Relaxed structures: Ge2ZrTiO6

In Ge2ZrTiO6, every Ti atom was replaced by Si, Nb or Hf. Each began in the structure of Ge2ZrTiO6, and the atoms and the lattice relaxed within its symmetry.

Ge2ZrNbO6 (P4/mmm), unstable to distortion according to a learned potential, relaxed in PBE (VASP):
{"group": "P4/mmm", "cell": {"a": 4.079, "c": 8.132}, "sites": [["Ge", "2g", 0, 0, 0.2401], ["Nb", "1d", 0.5, 0.5, 0.5], ["O", "2e", 0, 0.5, 0.5], ["O", "2f", 0, 0.5, 0], ["O", "2h", 0.5, 0.5, 0.2582], ["Zr", "1c", 0.5, 0.5, 0]]}

Ge2ZrSiO6 (P4/mmm), held on the lattice of Ge2ZrTiO6, relaxed in PBE (VASP):
{"group": "P4/mmm", "cell": {"a": 4.036, "c": 7.976}, "sites": [["Ge", "2g", 0, 0, 0.2939], ["O", "2e", 0, 0.5, 0.5], ["O", "2f", 0, 0.5, 0], ["O", "2h", 0.5, 0.5, 0.2867], ["Si", "1d", 0.5, 0.5, 0.5], ["Zr", "1c", 0.5, 0.5, 0]]}
